Relaxed structures: TiMoN2

Superlattices of TiMoN2 and VMoN2 were built with (0001) interfaces. Each has n planes of Ti and then n of V, and n was varied. Each stands free: its atoms and lattice relaxed, so the two kinds of layer share one in-plane lattice. The two pure crystals are given unstrained, in the same structure.

TiVMo2N4 (P-6m2), 2 + 2 superlattice, relaxed in PBEsol (VASP):
{"group": "P-6m2", "cell": {"a": 2.818, "c": 21.888}, "sites": [["Mo", "1e", "2/3", "1/3", 0], ["Mo", "1f", "2/3", "1/3", 0.5], ["Mo", "2i", "2/3", "1/3", 0.2468], ["N", "2h", "1/3", "2/3", 0.064], ["N", "2h", "1/3", "2/3", 0.1827], ["N", "2h", "1/3", "2/3", 0.3089], ["N", "2h", "1/3", "2/3", 0.4377], ["Ti", "2i", "2/3", "1/3", 0.3734], ["V", "2i", "2/3", "1/3", 0.1232]]}

VMoN2 (P-6m2), relaxed in PBEsol (VASP):
{"group": "P-6m2", "cell": {"a": 2.793, "c": 5.426}, "sites": [["Mo", "1f", "2/3", "1/3", 0.5], ["N", "2h", "1/3", "2/3", 0.2409], ["V", "1e", "2/3", "1/3", 0]]}
